Relaxed structures: NaNO3

In NaNO3, every Na atom was replaced by Li or Ag. Each began in the structure of NaNO3, and the atoms and the lattice relaxed within its symmetry.

NaNO3 (R-3c), relaxed in LAK (VASP):
{"group": "R-3c", "cell": {"a": 5.044, "c": 15.848}, "sites": [["N", "6a", 0, 0, 0.25], ["Na", "6b", 0, 0, 0], ["O", "18e", 0, 0.2505, 0.75]]}

NaNO3 (R-3c), relaxed in PBE (CP2K):
{"group": "R-3c", "cell": {"a": 5.192, "c": 17.312}, "sites": [["N", "6a", 0, 0, 0.25], ["Na", "6b", 0, 0, 0], ["O", "18e", 0, 0.2455, 0.75]]}

LiNO3 (R-3c), relaxed in r2SCAN (VASP):
{"group": "R-3c", "cell": {"a": 4.664, "c": 14.859}, "sites": [["Li", "6b", 0, 0, 0], ["N", "6a", 0, 0, 0.25], ["O", "18e", 0, 0.2698, 0.25]]}

LiNO3 (R-3c), relaxed in LAK (VASP):
{"group": "R-3c", "cell": {"a": 4.666, "c": 14.83}, "sites": [["Li", "6b", 0, 0, 0], ["N", "6a", 0, 0, 0.25], ["O", "18e", 0, 0.2707, 0.25]]}

LiNO3 (R-3c), relaxed in PBE (CP2K):
{"group": "R-3c", "cell": {"a": 4.777, "c": 15.538}, "sites": [["Li", "6b", 0, 0, 0], ["N", "6a", 0, 0, 0.25], ["O", "18e", 0, 0.2667, 0.25]]}

AgNO3 (R-3c), relaxed in LAK (VASP):
{"group": "R-3c", "cell": {"a": 5.247, "c": 16.738}, "sites": [["Ag", "6b", 0, 0, 0], ["N", "6a", 0, 0, 0.25], ["O", "18e", 0, 0.2419, 0.75]]}

AgNO3 (R-3c), relaxed in PBE (CP2K):
{"group": "R-3c", "cell": {"a": 5.221, "c": 17.838}, "sites": [["Ag", "6b", 0, 0, 0], ["N", "6a", 0, 0, 0.25], ["O", "18e", 0, 0.2452, 0.75]]}

AgNO3 (R-3c), held on the lattice of NaNO3, relaxed in r2SCAN (VASP):
{"group": "R-3c", "cell": {"a": 5.067, "c": 16.243}, "sites": [["Ag", "6b", 0, 0, 0], ["N", "6a", 0, 0, 0.25], ["O", "18e", 0, 0.2492, 0.25]]}

AgNO3 (R-3c), held on the lattice of NaNO3, relaxed in LAK (VASP):
{"group": "R-3c", "cell": {"a": 5.044, "c": 15.849}, "sites": [["Ag", "6b", 0, 0, 0], ["N", "6a", 0, 0, 0.25], ["O", "18e", 0, 0.2505, 0.25]]}

AgNO3 (R-3c), held on the lattice of NaNO3, relaxed in PBE (CP2K):
{"group": "R-3c", "cell": {"a": 5.193, "c": 17.307}, "sites": [["Ag", "6b", 0, 0, 0], ["N", "6a", 0, 0, 0.25], ["O", "18e", 0, 0.2463, 0.25]]}
